Computed properties of RuCoCu2 (P4/mmm)

The starting structure is that of RuAl (Pm-3m), with Al replaced by Cu and half of the Ru replaced by Co in one ordered arrangement.

The DFT code relaxed the cell in PBEsol, with the DFT code's soft PAW datasets, plane waves to 420 eV, Gaussian smearing of 0.1 eV. A copy was also relaxed with the machine-learned potential SevenNet-l3i5 and r2SCAN.

Computing times, on virtual CPUs of a shared Intel Xeon (Granite Rapids) server
Method | k-points | One run
PBEsol | 14×14×5 | 1.9 min on 1 CPU
r2SCAN | 14×14×5 | 1.9 min on 1 CPU
SevenNet-l3i5 | n/a | under 1 s on 1 CPU
One run is the wall time to compute the 4-atom cell from scratch, at fixed geometry with those k-points, plus any analysis of its bands, orbitals and charges, which differs between methods.

The density of states is a broadened average over interpolated bands, and can be 20% or more from the value at the Fermi level itself. Bulk RuCoCu2 was computed with parallel spins. At its relaxed geometry under PBEsol, the lower of two antiparallel starts ends within 15 meV per magnetic atom, so the true order is left open.

data_RuCoCu2
_symmetry_space_group_name_H-M 'P4/mmm'
_symmetry_Int_Tables_number 123
_cell_length_a 2.493
_cell_length_b 2.493
_cell_length_c 7.596
_cell_angle_alpha 90
_cell_angle_beta 90
_cell_angle_gamma 90
loop_
_atom_site_label
_atom_site_fract_x
_atom_site_fract_y
_atom_site_fract_z
Co1 0.5 0.5 0
Cu1 0 0 0.2386
Ru1 0.5 0.5 0.5

Formation energy (eV/atom): PBEsol gives 0.300, SevenNet-l3i5 gives 0.268
Spin moment per atom (μB): PBEsol gives 0.49, r2SCAN gives 0.75
Volume per atom (Å³): PBEsol gives 11.80, SevenNet-l3i5 gives 12.28
Bulk modulus (GPa): PBEsol gives 216, SevenNet-l3i5 gives 197
Density of states at E_F (states/eV per atom): PBEsol gives 1.18, r2SCAN gives 0.67

It has no band gap in PBEsol, and the states at the Fermi level are mainly Co d and Ru d.

At 0 K, PBEsol finds no imaginary vibration at the zone centre, though SevenNet-l3i5 finds it unstable, with imaginary vibration in a supercell of 64 atoms (down to 67i cm⁻¹). In PBEsol it is unstable against its elements.